Relaxed structures: C18H19Cl2FeN6O3S2

In C18H19Cl2FeN6O3S2, every Cl atom was replaced by F, Br or I. Each began in the structure of C18H19Cl2FeN6O3S2, and the atoms and the lattice relaxed within its symmetry.

C18H19Cl2FeN6O3S2 (Cc), spin-polarized, relaxed in rVV10 (our DFT code):
{"group": "Cc", "cell": {"a": 8.783, "b": 22.106, "c": 11.439, "beta": 91.29}, "sites": [["C", "4a", 0.0105, 0.3154, 0.6202], ["C", "4a", 0.0132, 0.1899, 0.0278], ["C", "4a", 0.0167, 0.401, 0.2736], ["C", "4a", 0.0213, 0.1011, 0.3766], ["C", "4a", 0.0274, 0.4367, 0.0749], ["C", "4a", 0.0297, 0.0614, 0.5728], ["C", "4a", 0.073, 0.4417, 0.1929], ["C", "4a", 0.0768, 0.0587, 0.4564], ["C", "4a", 0.256, 0.3109, 0.0709], ["C", "4a", 0.2569, 0.1919, 0.5752], ["C", "4a", 0.3272, 0.1017, 0.0871], ["C", "4a", 0.33, 0.3948, 0.5543], ["C", "4a", 0.364, 0.1484, 0.6202], ["C", "4a", 0.3647, 0.3531, 0.0273], ["C", "4a", 0.4127, 0.1453, 0.74], ["C", "4a", 0.4168, 0.3535, 0.9097], ["C", "4a", 0.4242, 0.1071, 0.5388], ["C", "4a", 0.4247, 0.396, 0.1078], ["Cl", "4a", 0.1054, 0.4853, 0.971], ["Cl", "4a", 0.1083, 0.0115, 0.6769], ["Fe", "4a", 0.2087, 0.2498, 0.8259], ["H", "4a", 0.0525, 0.4041, 0.365], ["H", "4a", 0.0584, 0.1002, 0.2865], ["H", "4a", 0.0956, 0.2659, 0.4789], ["H", "4a", 0.1352, 0.2431, 0.2565], ["H", "4a", 0.153, 0.4769, 0.2204], ["H", "4a", 0.1575, 0.0242, 0.4297], ["H", "4a", 0.2266, 0.3168, 0.1627], ["H", "4a", 0.2314, 0.1894, 0.4811], ["H", "4a", 0.2501, 0.1168, 0.1556], ["H", "4a", 0.2528, 0.3811, 0.4819], ["H", "4a", 0.2592, 0.0862, 0.0114], ["H", "4a", 0.262, 0.4104, 0.6275], ["H", "4a", 0.2829, 0.2644, 0.3277], ["H", "4a", 0.3893, 0.1105, 0.4471], ["H", "4a", 0.3894, 0.3945, 0.1984], ["H", "4a", 0.3964, 0.064, 0.1212], ["H", "4a", 0.4002, 0.4326, 0.5238], ["H", "4a", 0.4082, 0.1651, 0.9614], ["H", "4a", 0.4143, 0.3314, 0.6818], ["N", "4a", 0.0899, 0.2698, 0.5697], ["N", "4a", 0.0947, 0.2326, 0.0833], ["N", "4a", 0.1879, 0.2338, 0.6358], ["N", "4a", 0.1881, 0.2663, 0.0137], ["N", "4a", 0.4222, 0.1515, 0.0481], ["N", "4a", 0.4229, 0.3443, 0.5955], ["O", "4a", 0.1752, 0.2535, 0.3357], ["O", "4a", 0.3649, 0.1842, 0.8182], ["O", "4a", 0.3713, 0.3121, 0.8335], ["S", "4a", 0.0156, 0.1753, 0.8773], ["S", "4a", 0.0233, 0.3297, 0.7671]]}

C18H19F2FeN6O3S2 (Cc), spin-polarized, relaxed in rVV10 (our DFT code) (doubtful):
{"group": "Cc", "cell": {"a": 8.89, "b": 20.576, "c": 11.4, "beta": 91.58}, "sites": [["C", "4a", 0.0697, 0.4052, 0.9599], ["C", "4a", 0.0726, 0.0907, 0.3957], ["C", "4a", 0.0801, 0.1395, 0.5924], ["C", "4a", 0.0856, 0.3646, 0.758], ["C", "4a", 0.1314, 0.3608, 0.8791], ["C", "4a", 0.1319, 0.1382, 0.4746], ["C", "4a", 0.1775, 0.1019, 0.9497], ["C", "4a", 0.1791, 0.4013, 0.4062], ["C", "4a", 0.2375, 0.3141, 0.9247], ["C", "4a", 0.2404, 0.1827, 0.43], ["C", "4a", 0.4235, 0.4561, 0.0505], ["C", "4a", 0.4268, 0.0418, 0.302], ["C", "4a", 0.4689, 0.0483, 0.4205], ["C", "4a", 0.4701, 0.4542, 0.9343], ["C", "4a", 0.4781, 0.4091, 0.1283], ["C", "4a", 0.4849, 0.0854, 0.2219], ["C", "4a", 0.4852, 0.3118, 0.4733], ["C", "4a", 0.4858, 0.1832, 0.8775], ["F", "4a", 0.4079, 0.0063, 0.5005], ["F", "4a", 0.4116, 0.499, 0.8555], ["Fe", "4a", 0.2853, 0.2517, 0.6733], ["H", "4a", 0.0858, 0.1669, 0.8196], ["H", "4a", 0.0894, 0.3385, 0.5362], ["H", "4a", 0.1009, 0.4022, 0.0529], ["H", "4a", 0.1065, 0.0901, 0.3046], ["H", "4a", 0.1148, 0.0618, 0.9889], ["H", "4a", 0.1176, 0.4419, 0.3649], ["H", "4a", 0.2157, 0.2329, 0.1728], ["H", "4a", 0.2397, 0.0834, 0.8753], ["H", "4a", 0.2449, 0.4191, 0.4821], ["H", "4a", 0.2562, 0.3809, 0.3422], ["H", "4a", 0.2582, 0.1202, 0.0167], ["H", "4a", 0.2625, 0.3166, 0.0194], ["H", "4a", 0.271, 0.175, 0.3387], ["H", "4a", 0.3454, 0.4933, 0.0789], ["H", "4a", 0.3498, 0.0034, 0.2734], ["H", "4a", 0.3629, 0.255, 0.244], ["H", "4a", 0.4012, 0.235, 0.0205], ["H", "4a", 0.4424, 0.4091, 0.2189], ["H", "4a", 0.453, 0.0814, 0.1294], ["N", "4a", 0.0771, 0.3515, 0.4483], ["N", "4a", 0.0778, 0.1531, 0.9062], ["N", "4a", 0.3066, 0.2695, 0.8638], ["N", "4a", 0.3077, 0.2312, 0.4863], ["N", "4a", 0.4038, 0.2659, 0.4176], ["N", "4a", 0.4057, 0.2313, 0.9292], ["O", "4a", 0.1241, 0.1854, 0.6667], ["O", "4a", 0.1337, 0.3224, 0.6805], ["O", "4a", 0.3215, 0.2452, 0.1642], ["S", "4a", 0.4707, 0.167, 0.7303], ["S", "4a", 0.48, 0.3298, 0.6232]]}

C18H19F2FeN6O3S2 (Cc), spin-polarized, relaxed in optPBE-vdW (VASP) (doubtful):
{"group": "Cc", "cell": {"a": 9.198, "b": 20.248, "c": 11.306, "beta": 91.19}, "sites": [["C", "4a", 0.065, 0.0948, 0.4201], ["C", "4a", 0.0655, 0.4033, 0.9341], ["C", "4a", 0.0893, 0.1413, 0.6203], ["C", "4a", 0.0942, 0.3614, 0.7315], ["C", "4a", 0.1282, 0.142, 0.4984], ["C", "4a", 0.1304, 0.3582, 0.8551], ["C", "4a", 0.1748, 0.1035, 0.9842], ["C", "4a", 0.1774, 0.3988, 0.3736], ["C", "4a", 0.2303, 0.1873, 0.4491], ["C", "4a", 0.2316, 0.3118, 0.906], ["C", "4a", 0.4291, 0.4539, 0.0806], ["C", "4a", 0.4326, 0.0446, 0.271], ["C", "4a", 0.4666, 0.4505, 0.9616], ["C", "4a", 0.4673, 0.0507, 0.3914], ["C", "4a", 0.4789, 0.3125, 0.4953], ["C", "4a", 0.4815, 0.1831, 0.8578], ["C", "4a", 0.4921, 0.4084, 0.1588], ["C", "4a", 0.4977, 0.0879, 0.1925], ["F", "4a", 0.4027, 0.0082, 0.4708], ["F", "4a", 0.4047, 0.4949, 0.8821], ["Fe", "4a", 0.292, 0.2505, 0.6763], ["H", "4a", 0.0925, 0.4014, 0.0283], ["H", "4a", 0.0932, 0.1671, 0.847], ["H", "4a", 0.0933, 0.0945, 0.3269], ["H", "4a", 0.098, 0.3365, 0.5109], ["H", "4a", 0.1146, 0.0635, 0.0273], ["H", "4a", 0.1183, 0.4392, 0.3289], ["H", "4a", 0.221, 0.2373, 0.1758], ["H", "4a", 0.2369, 0.0822, 0.9119], ["H", "4a", 0.2426, 0.4192, 0.4469], ["H", "4a", 0.25, 0.3751, 0.3103], ["H", "4a", 0.2509, 0.125, 0.05], ["H", "4a", 0.2544, 0.3155, 0.0013], ["H", "4a", 0.2546, 0.1812, 0.3555], ["H", "4a", 0.3541, 0.4916, 0.1117], ["H", "4a", 0.3574, 0.0064, 0.2393], ["H", "4a", 0.3687, 0.2558, 0.2398], ["H", "4a", 0.3979, 0.234, 0.0039], ["H", "4a", 0.4664, 0.4107, 0.2522], ["H", "4a", 0.4734, 0.0832, 0.0984], ["N", "4a", 0.0772, 0.153, 0.9337], ["N", "4a", 0.0776, 0.3507, 0.4232], ["N", "4a", 0.3002, 0.2665, 0.8462], ["N", "4a", 0.3011, 0.2343, 0.5063], ["N", "4a", 0.3959, 0.2693, 0.436], ["N", "4a", 0.3986, 0.2288, 0.9127], ["O", "4a", 0.1404, 0.185, 0.699], ["O", "4a", 0.1456, 0.3195, 0.6517], ["O", "4a", 0.3239, 0.2465, 0.1616], ["S", "4a", 0.4619, 0.1713, 0.7078], ["S", "4a", 0.4683, 0.3258, 0.6482]]}

C18H19F2FeN6O3S2 (Cc), spin-polarized, relaxed in r2SCAN+rVV10 (our DFT code):
{"group": "Cc", "cell": {"a": 8.799, "b": 20.617, "c": 11.318, "beta": 91.49}, "sites": [["C", "4a", 0.072, 0.4059, 0.9564], ["C", "4a", 0.0746, 0.0904, 0.3991], ["C", "4a", 0.0799, 0.1404, 0.5947], ["C", "4a", 0.0841, 0.3632, 0.7555], ["C", "4a", 0.1315, 0.3608, 0.8763], ["C", "4a", 0.1322, 0.1383, 0.477], ["C", "4a", 0.177, 0.1035, 0.9521], ["C", "4a", 0.1772, 0.3998, 0.4054], ["C", "4a", 0.2378, 0.3144, 0.9223], ["C", "4a", 0.2406, 0.1828, 0.4317], ["C", "4a", 0.4254, 0.4555, 0.055], ["C", "4a", 0.428, 0.0425, 0.2978], ["C", "4a", 0.4715, 0.0478, 0.4163], ["C", "4a", 0.4724, 0.4544, 0.9387], ["C", "4a", 0.4787, 0.4079, 0.1318], ["C", "4a", 0.4834, 0.3112, 0.4749], ["C", "4a", 0.484, 0.087, 0.2185], ["C", "4a", 0.4847, 0.1842, 0.8759], ["F", "4a", 0.4136, 0.005, 0.4944], ["F", "4a", 0.4161, 0.4995, 0.8621], ["Fe", "4a", 0.2826, 0.2516, 0.6729], ["H", "4a", 0.0857, 0.168, 0.8218], ["H", "4a", 0.0871, 0.337, 0.5347], ["H", "4a", 0.1051, 0.4039, 0.0492], ["H", "4a", 0.1095, 0.0892, 0.308], ["H", "4a", 0.1143, 0.064, 0.9923], ["H", "4a", 0.1153, 0.4394, 0.3621], ["H", "4a", 0.2148, 0.2344, 0.1733], ["H", "4a", 0.2393, 0.0847, 0.8776], ["H", "4a", 0.2407, 0.4183, 0.4819], ["H", "4a", 0.257, 0.3794, 0.3432], ["H", "4a", 0.2582, 0.1223, 0.0184], ["H", "4a", 0.2645, 0.3175, 0.0168], ["H", "4a", 0.2722, 0.1751, 0.3403], ["H", "4a", 0.3478, 0.4926, 0.0844], ["H", "4a", 0.3513, 0.0043, 0.2685], ["H", "4a", 0.3645, 0.2544, 0.2415], ["H", "4a", 0.4, 0.2358, 0.0184], ["H", "4a", 0.4427, 0.4073, 0.2225], ["H", "4a", 0.451, 0.0839, 0.126], ["N", "4a", 0.0752, 0.3503, 0.447], ["N", "4a", 0.0768, 0.1539, 0.908], ["N", "4a", 0.3054, 0.2696, 0.8618], ["N", "4a", 0.3069, 0.2311, 0.4877], ["N", "4a", 0.4032, 0.2655, 0.4191], ["N", "4a", 0.4044, 0.2319, 0.9273], ["O", "4a", 0.1229, 0.1867, 0.6675], ["O", "4a", 0.1302, 0.3202, 0.6795], ["O", "4a", 0.3213, 0.2445, 0.163], ["S", "4a", 0.4704, 0.1683, 0.7288], ["S", "4a", 0.4759, 0.3299, 0.6242]]}

C18H19Br2FeN6O3S2 (Cc), spin-polarized, relaxed in rVV10 (our DFT code):
{"group": "Cc", "cell": {"a": 8.728, "b": 22.858, "c": 11.439, "beta": 91.84}, "sites": [["Br", "4a", 0.1056, 0.4831, 0.9589], ["Br", "4a", 0.108, 0.0125, 0.6862], ["C", "4a", 0.0096, 0.3138, 0.6208], ["C", "4a", 0.0123, 0.1907, 0.0281], ["C", "4a", 0.0178, 0.397, 0.2724], ["C", "4a", 0.0244, 0.1076, 0.3777], ["C", "4a", 0.025, 0.431, 0.0734], ["C", "4a", 0.027, 0.067, 0.5721], ["C", "4a", 0.0728, 0.4363, 0.1911], ["C", "4a", 0.078, 0.0656, 0.4572], ["C", "4a", 0.2543, 0.3089, 0.0699], ["C", "4a", 0.2567, 0.1944, 0.5748], ["C", "4a", 0.3297, 0.3915, 0.5557], ["C", "4a", 0.3302, 0.1042, 0.0879], ["C", "4a", 0.3634, 0.3495, 0.0265], ["C", "4a", 0.3635, 0.1518, 0.6195], ["C", "4a", 0.4129, 0.1479, 0.7396], ["C", "4a", 0.4178, 0.3489, 0.9098], ["C", "4a", 0.4216, 0.3919, 0.1067], ["C", "4a", 0.4226, 0.112, 0.5375], ["Fe", "4a", 0.2079, 0.2484, 0.8264], ["H", "4a", 0.055, 0.4004, 0.3639], ["H", "4a", 0.0648, 0.1078, 0.2886], ["H", "4a", 0.0959, 0.2669, 0.4789], ["H", "4a", 0.1345, 0.2444, 0.2577], ["H", "4a", 0.1533, 0.4706, 0.218], ["H", "4a", 0.1604, 0.0327, 0.4311], ["H", "4a", 0.2238, 0.3152, 0.1611], ["H", "4a", 0.2324, 0.1931, 0.4802], ["H", "4a", 0.2447, 0.1191, 0.1498], ["H", "4a", 0.25, 0.379, 0.4836], ["H", "4a", 0.2636, 0.407, 0.6295], ["H", "4a", 0.2705, 0.0856, 0.0108], ["H", "4a", 0.2837, 0.2662, 0.3277], ["H", "4a", 0.3837, 0.391, 0.1965], ["H", "4a", 0.3866, 0.116, 0.4459], ["H", "4a", 0.4015, 0.0702, 0.1302], ["H", "4a", 0.4016, 0.4276, 0.5253], ["H", "4a", 0.4087, 0.1656, 0.9616], ["H", "4a", 0.4128, 0.3287, 0.6818], ["N", "4a", 0.0889, 0.2698, 0.5698], ["N", "4a", 0.0934, 0.2327, 0.083], ["N", "4a", 0.1865, 0.2343, 0.636], ["N", "4a", 0.1872, 0.265, 0.0135], ["N", "4a", 0.4217, 0.342, 0.596], ["N", "4a", 0.4233, 0.1529, 0.0487], ["O", "4a", 0.1756, 0.2556, 0.3363], ["O", "4a", 0.365, 0.1851, 0.8183], ["O", "4a", 0.3729, 0.3085, 0.8339], ["S", "4a", 0.0158, 0.1756, 0.878], ["S", "4a", 0.0202, 0.3258, 0.7685]]}

C18H19Br2FeN6O3S2 (Cc), spin-polarized, relaxed in optPBE-vdW (VASP) (doubtful):
{"group": "Cc", "cell": {"a": 9.017, "b": 23.094, "c": 11.291, "beta": 91.42}, "sites": [["Br", "4a", 0.0985, 0.4811, 0.9879], ["Br", "4a", 0.1008, 0.0164, 0.66], ["C", "4a", 0.005, 0.3921, 0.3006], ["C", "4a", 0.0133, 0.1112, 0.3494], ["C", "4a", 0.0171, 0.3125, 0.6412], ["C", "4a", 0.0202, 0.192, 0.0052], ["C", "4a", 0.0214, 0.4271, 0.1003], ["C", "4a", 0.0253, 0.0718, 0.5469], ["C", "4a", 0.0639, 0.4311, 0.2203], ["C", "4a", 0.0711, 0.0705, 0.4292], ["C", "4a", 0.2623, 0.197, 0.592], ["C", "4a", 0.2644, 0.3044, 0.0524], ["C", "4a", 0.3334, 0.1092, 0.1223], ["C", "4a", 0.3355, 0.3876, 0.5184], ["C", "4a", 0.3638, 0.1555, 0.6418], ["C", "4a", 0.367, 0.345, 0.0046], ["C", "4a", 0.405, 0.1525, 0.7648], ["C", "4a", 0.4115, 0.3454, 0.8838], ["C", "4a", 0.4227, 0.1149, 0.5614], ["C", "4a", 0.4247, 0.3873, 0.0841], ["Fe", "4a", 0.2053, 0.2499, 0.8236], ["H", "4a", 0.0358, 0.3957, 0.394], ["H", "4a", 0.0459, 0.11, 0.2573], ["H", "4a", 0.1009, 0.2679, 0.4944], ["H", "4a", 0.1301, 0.244, 0.2627], ["H", "4a", 0.1417, 0.4645, 0.2503], ["H", "4a", 0.1503, 0.038, 0.4006], ["H", "4a", 0.2381, 0.1944, 0.4966], ["H", "4a", 0.2385, 0.3093, 0.146], ["H", "4a", 0.2614, 0.1259, 0.1918], ["H", "4a", 0.2634, 0.373, 0.4442], ["H", "4a", 0.2644, 0.0918, 0.0494], ["H", "4a", 0.2663, 0.4044, 0.5892], ["H", "4a", 0.2799, 0.2633, 0.3256], ["H", "4a", 0.3885, 0.1174, 0.4684], ["H", "4a", 0.3889, 0.3869, 0.1755], ["H", "4a", 0.4006, 0.1688, 0.9877], ["H", "4a", 0.4031, 0.0742, 0.1593], ["H", "4a", 0.4061, 0.4231, 0.487], ["H", "4a", 0.4074, 0.3278, 0.6539], ["N", "4a", 0.0985, 0.2718, 0.5859], ["N", "4a", 0.1037, 0.2299, 0.065], ["N", "4a", 0.1954, 0.2372, 0.6526], ["N", "4a", 0.1958, 0.2626, 0.9945], ["N", "4a", 0.4238, 0.3401, 0.5672], ["N", "4a", 0.4241, 0.1556, 0.0746], ["O", "4a", 0.175, 0.255, 0.3399], ["O", "4a", 0.3554, 0.1889, 0.8463], ["O", "4a", 0.3621, 0.3075, 0.8034], ["S", "4a", 0.0272, 0.1829, 0.8509], ["S", "4a", 0.035, 0.3207, 0.7921]]}

C18H19Br2FeN6O3S2 (Cc), spin-polarized, relaxed in r2SCAN+rVV10 (our DFT code):
{"group": "Cc", "cell": {"a": 8.681, "b": 22.895, "c": 11.358, "beta": 91.53}, "sites": [["Br", "4a", 0.1013, 0.4837, 0.9647], ["Br", "4a", 0.1033, 0.0125, 0.6795], ["C", "4a", 0.0113, 0.3123, 0.6226], ["C", "4a", 0.0135, 0.1918, 0.0262], ["C", "4a", 0.018, 0.3955, 0.2756], ["C", "4a", 0.0237, 0.4309, 0.0773], ["C", "4a", 0.0242, 0.109, 0.3743], ["C", "4a", 0.0253, 0.0676, 0.5679], ["C", "4a", 0.072, 0.4352, 0.195], ["C", "4a", 0.077, 0.0669, 0.4529], ["C", "4a", 0.2539, 0.3088, 0.0683], ["C", "4a", 0.2568, 0.1939, 0.5773], ["C", "4a", 0.3298, 0.3893, 0.553], ["C", "4a", 0.3308, 0.1069, 0.0892], ["C", "4a", 0.3632, 0.3492, 0.0242], ["C", "4a", 0.3637, 0.1518, 0.6223], ["C", "4a", 0.4138, 0.149, 0.7421], ["C", "4a", 0.418, 0.348, 0.9075], ["C", "4a", 0.4201, 0.3916, 0.1036], ["C", "4a", 0.4214, 0.1116, 0.5409], ["Fe", "4a", 0.211, 0.2485, 0.8268], ["H", "4a", 0.0556, 0.3982, 0.3671], ["H", "4a", 0.065, 0.1096, 0.285], ["H", "4a", 0.0976, 0.2657, 0.4812], ["H", "4a", 0.1326, 0.2448, 0.2601], ["H", "4a", 0.1525, 0.4692, 0.2223], ["H", "4a", 0.1594, 0.0342, 0.4261], ["H", "4a", 0.2225, 0.3152, 0.1596], ["H", "4a", 0.231, 0.1919, 0.4829], ["H", "4a", 0.2436, 0.1221, 0.1496], ["H", "4a", 0.2467, 0.3759, 0.4841], ["H", "4a", 0.2674, 0.4063, 0.6277], ["H", "4a", 0.2734, 0.0882, 0.0116], ["H", "4a", 0.2836, 0.2646, 0.3272], ["H", "4a", 0.3812, 0.3913, 0.1933], ["H", "4a", 0.3842, 0.1147, 0.4494], ["H", "4a", 0.4009, 0.4243, 0.5179], ["H", "4a", 0.4011, 0.0734, 0.133], ["H", "4a", 0.4111, 0.1679, 0.9637], ["H", "4a", 0.4129, 0.3275, 0.6795], ["N", "4a", 0.091, 0.2689, 0.5719], ["N", "4a", 0.0934, 0.2333, 0.0814], ["N", "4a", 0.1877, 0.2653, 0.0121], ["N", "4a", 0.1883, 0.2341, 0.638], ["N", "4a", 0.4223, 0.3407, 0.5939], ["N", "4a", 0.4248, 0.1551, 0.0504], ["O", "4a", 0.1755, 0.2558, 0.3375], ["O", "4a", 0.3671, 0.1868, 0.8194], ["O", "4a", 0.3738, 0.3074, 0.833], ["S", "4a", 0.0189, 0.1764, 0.8767], ["S", "4a", 0.0219, 0.3247, 0.77]]}

C18H19I2FeN6O3S2 (Cc), spin-polarized, relaxed in rVV10 (our DFT code):
{"group": "Cc", "cell": {"a": 8.666, "b": 23.928, "c": 11.412, "beta": 92.1}, "sites": [["C", "4a", 0.0088, 0.3121, 0.6214], ["C", "4a", 0.013, 0.1924, 0.028], ["C", "4a", 0.0205, 0.4237, 0.0705], ["C", "4a", 0.0217, 0.3902, 0.2701], ["C", "4a", 0.0242, 0.0739, 0.5736], ["C", "4a", 0.0267, 0.1138, 0.3794], ["C", "4a", 0.0734, 0.428, 0.188], ["C", "4a", 0.0783, 0.0734, 0.4592], ["C", "4a", 0.2538, 0.3061, 0.07], ["C", "4a", 0.2553, 0.1976, 0.5745], ["C", "4a", 0.331, 0.1085, 0.0892], ["C", "4a", 0.3313, 0.3868, 0.5559], ["C", "4a", 0.3624, 0.1565, 0.6188], ["C", "4a", 0.3627, 0.3453, 0.0267], ["C", "4a", 0.4147, 0.1526, 0.7387], ["C", "4a", 0.4182, 0.1181, 0.5362], ["C", "4a", 0.4187, 0.3862, 0.1071], ["C", "4a", 0.4189, 0.3446, 0.9104], ["Fe", "4a", 0.2085, 0.2483, 0.8266], ["H", "4a", 0.063, 0.3931, 0.3612], ["H", "4a", 0.07, 0.1144, 0.2909], ["H", "4a", 0.095, 0.2675, 0.4788], ["H", "4a", 0.1353, 0.2446, 0.2579], ["H", "4a", 0.1559, 0.4605, 0.214], ["H", "4a", 0.1624, 0.0422, 0.4339], ["H", "4a", 0.2227, 0.3123, 0.1612], ["H", "4a", 0.2304, 0.1966, 0.4797], ["H", "4a", 0.2409, 0.1228, 0.1476], ["H", "4a", 0.249, 0.3751, 0.4843], ["H", "4a", 0.2668, 0.4023, 0.6301], ["H", "4a", 0.276, 0.0888, 0.0118], ["H", "4a", 0.2858, 0.266, 0.3277], ["H", "4a", 0.3785, 0.3853, 0.1963], ["H", "4a", 0.3786, 0.1221, 0.445], ["H", "4a", 0.4036, 0.0776, 0.1362], ["H", "4a", 0.4047, 0.4208, 0.5244], ["H", "4a", 0.4082, 0.1672, 0.962], ["H", "4a", 0.4132, 0.3262, 0.6819], ["I", "4a", 0.0961, 0.481, 0.9431], ["I", "4a", 0.1057, 0.0149, 0.6998], ["N", "4a", 0.0879, 0.2701, 0.5698], ["N", "4a", 0.0936, 0.2329, 0.0831], ["N", "4a", 0.1856, 0.2357, 0.6361], ["N", "4a", 0.1873, 0.264, 0.0135], ["N", "4a", 0.4225, 0.339, 0.5961], ["N", "4a", 0.4233, 0.1553, 0.0493], ["O", "4a", 0.1769, 0.2559, 0.3364], ["O", "4a", 0.3678, 0.1879, 0.8183], ["O", "4a", 0.3749, 0.3058, 0.8342], ["S", "4a", 0.017, 0.1778, 0.8777], ["S", "4a", 0.0188, 0.3226, 0.7699]]}

C18H19I2FeN6O3S2 (Cc), spin-polarized, relaxed in optPBE-vdW (VASP) (doubtful):
{"group": "Cc", "cell": {"a": 8.991, "b": 24.201, "c": 11.236, "beta": 91.51}, "sites": [["C", "4a", 0.0092, 0.3847, 0.2975], ["C", "4a", 0.0157, 0.1178, 0.3524], ["C", "4a", 0.0172, 0.3106, 0.6412], ["C", "4a", 0.0175, 0.4198, 0.0965], ["C", "4a", 0.0211, 0.1938, 0.0056], ["C", "4a", 0.0219, 0.0789, 0.5504], ["C", "4a", 0.0653, 0.4222, 0.2163], ["C", "4a", 0.0715, 0.0787, 0.4331], ["C", "4a", 0.2603, 0.1997, 0.5907], ["C", "4a", 0.2624, 0.3021, 0.0538], ["C", "4a", 0.3347, 0.114, 0.1233], ["C", "4a", 0.3387, 0.3831, 0.5182], ["C", "4a", 0.362, 0.1599, 0.6402], ["C", "4a", 0.3649, 0.3411, 0.0062], ["C", "4a", 0.4064, 0.1573, 0.7632], ["C", "4a", 0.4118, 0.3412, 0.8856], ["C", "4a", 0.4178, 0.1206, 0.5592], ["C", "4a", 0.4203, 0.3818, 0.0862], ["Fe", "4a", 0.2057, 0.2499, 0.8238], ["H", "4a", 0.0441, 0.3875, 0.3907], ["H", "4a", 0.0514, 0.1171, 0.2606], ["H", "4a", 0.1003, 0.2682, 0.4932], ["H", "4a", 0.1308, 0.2438, 0.2612], ["H", "4a", 0.1457, 0.4535, 0.2457], ["H", "4a", 0.153, 0.0482, 0.4052], ["H", "4a", 0.2349, 0.1972, 0.4951], ["H", "4a", 0.2352, 0.307, 0.1474], ["H", "4a", 0.2621, 0.1299, 0.1927], ["H", "4a", 0.2661, 0.0969, 0.0501], ["H", "4a", 0.267, 0.3988, 0.5882], ["H", "4a", 0.269, 0.3698, 0.4416], ["H", "4a", 0.281, 0.2622, 0.3247], ["H", "4a", 0.3796, 0.1229, 0.4666], ["H", "4a", 0.3814, 0.3815, 0.1772], ["H", "4a", 0.4005, 0.171, 0.9874], ["H", "4a", 0.4055, 0.081, 0.1613], ["H", "4a", 0.408, 0.3256, 0.6546], ["H", "4a", 0.4108, 0.4172, 0.4893], ["I", "4a", 0.0902, 0.4787, 0.9716], ["I", "4a", 0.0966, 0.0191, 0.6757], ["N", "4a", 0.0982, 0.2718, 0.5851], ["N", "4a", 0.104, 0.2301, 0.0661], ["N", "4a", 0.1949, 0.2383, 0.6519], ["N", "4a", 0.1958, 0.2617, 0.9955], ["N", "4a", 0.4246, 0.1584, 0.0747], ["N", "4a", 0.4252, 0.3373, 0.5676], ["O", "4a", 0.1756, 0.2545, 0.3387], ["O", "4a", 0.3575, 0.1919, 0.8456], ["O", "4a", 0.363, 0.3051, 0.8042], ["S", "4a", 0.028, 0.1857, 0.8504], ["S", "4a", 0.0348, 0.3175, 0.7931]]}

C18H19I2FeN6O3S2 (Cc), spin-polarized, relaxed in r2SCAN+rVV10 (our DFT code):
{"group": "Cc", "cell": {"a": 8.641, "b": 24.012, "c": 11.327, "beta": 91.82}, "sites": [["C", "4a", 0.0109, 0.3103, 0.6232], ["C", "4a", 0.0141, 0.1937, 0.0263], ["C", "4a", 0.0195, 0.4233, 0.0745], ["C", "4a", 0.0208, 0.3887, 0.2736], ["C", "4a", 0.0224, 0.0749, 0.5693], ["C", "4a", 0.0267, 0.1158, 0.376], ["C", "4a", 0.0719, 0.4268, 0.1921], ["C", "4a", 0.0773, 0.0752, 0.4548], ["C", "4a", 0.2531, 0.3061, 0.0685], ["C", "4a", 0.2559, 0.1971, 0.5768], ["C", "4a", 0.331, 0.384, 0.5531], ["C", "4a", 0.3318, 0.1119, 0.0905], ["C", "4a", 0.3623, 0.3448, 0.0245], ["C", "4a", 0.3627, 0.1566, 0.6215], ["C", "4a", 0.415, 0.1537, 0.7413], ["C", "4a", 0.417, 0.3858, 0.1039], ["C", "4a", 0.4175, 0.1179, 0.5394], ["C", "4a", 0.4191, 0.3433, 0.9082], ["Fe", "4a", 0.2116, 0.2483, 0.8271], ["H", "4a", 0.0616, 0.3912, 0.3648], ["H", "4a", 0.0704, 0.1169, 0.2874], ["H", "4a", 0.0973, 0.2663, 0.4809], ["H", "4a", 0.1337, 0.2453, 0.2602], ["H", "4a", 0.1538, 0.459, 0.2188], ["H", "4a", 0.1613, 0.0444, 0.4286], ["H", "4a", 0.221, 0.3124, 0.1597], ["H", "4a", 0.2298, 0.1956, 0.482], ["H", "4a", 0.2416, 0.1264, 0.1486], ["H", "4a", 0.2466, 0.3714, 0.4841], ["H", "4a", 0.2694, 0.4004, 0.628], ["H", "4a", 0.2775, 0.0925, 0.0127], ["H", "4a", 0.2859, 0.2646, 0.327], ["H", "4a", 0.3755, 0.3856, 0.1931], ["H", "4a", 0.3773, 0.1213, 0.4482], ["H", "4a", 0.4031, 0.417, 0.5176], ["H", "4a", 0.4033, 0.081, 0.1376], ["H", "4a", 0.4107, 0.17, 0.9639], ["H", "4a", 0.4132, 0.3244, 0.6797], ["I", "4a", 0.0938, 0.4808, 0.9495], ["I", "4a", 0.1005, 0.0152, 0.6923], ["N", "4a", 0.0904, 0.269, 0.5718], ["N", "4a", 0.0935, 0.2337, 0.0817], ["N", "4a", 0.1877, 0.2353, 0.638], ["N", "4a", 0.1879, 0.2643, 0.0123], ["N", "4a", 0.4229, 0.3372, 0.5941], ["N", "4a", 0.4249, 0.158, 0.051], ["O", "4a", 0.1772, 0.2564, 0.3375], ["O", "4a", 0.3694, 0.1895, 0.8193], ["O", "4a", 0.3759, 0.3043, 0.8336], ["S", "4a", 0.0205, 0.1788, 0.8766], ["S", "4a", 0.0213, 0.3212, 0.7713]]}
